Hexagonal BaLaAl2Si2 from first principles

BaLaAl2Si2 was built from BaLaSi4 (P6/mmm; itself made from BaSi2 by substitution) by making a 1 + 1 superlattice of Si and Al (0001) planes.

The geometry is from PBEsol (GPAW, 400 eV cutoff) under symmetry constraints. Single-point runs followed with r2SCAN (VASP). Values from the machine-learned potential PET-OMAD-S follow a separate relaxation.

Computing times, on virtual CPUs of a shared server
Method | k-points | One run
PBEsol (GPAW) | 11×11×4 | 2.4 min on 2 CPUs
r2SCAN (VASP) | 11×11×4 | not given
PET-OMAD-S | n/a | under 1 s on 1 CPU
One run is the wall time to compute the 6-atom cell from scratch, at fixed geometry with those k-points, plus any analysis of its bands, orbitals and charges, which differs between methods.

The density of states is a broadened average over interpolated bands, and can be 20% or more from the value at the Fermi level itself.

The crystal is hexagonal (P6mm). Its primitive cell in extended XYZ format, in Å:
6
Lattice="4.3473 0 0 -2.1737 3.7649 0 0 0 9.2385" pbc="T T T"
Al 2.174 1.255 2.093
Al 0 2.51 2.093
Si 2.174 1.255 7.12
Si 0 2.51 7.12
Ba 0 0 4.743
La 0 0 9.165

At 0 K, PET-OMAD-S finds no imaginary vibration in a supercell of 24 atoms.

Formation energy (eV/atom): PBEsol gives −0.408, PET-OMAD-S gives −0.380
Volume per atom (Å³): PBEsol gives 25.20, PET-OMAD-S gives 24.94
Bulk modulus (GPa): PET-OMAD-S gives 50
Density of states within 0.4 eV of E_F (states/eV per atom): PBEsol gives 0.55, r2SCAN gives 0.48

It has no band gap in PBEsol.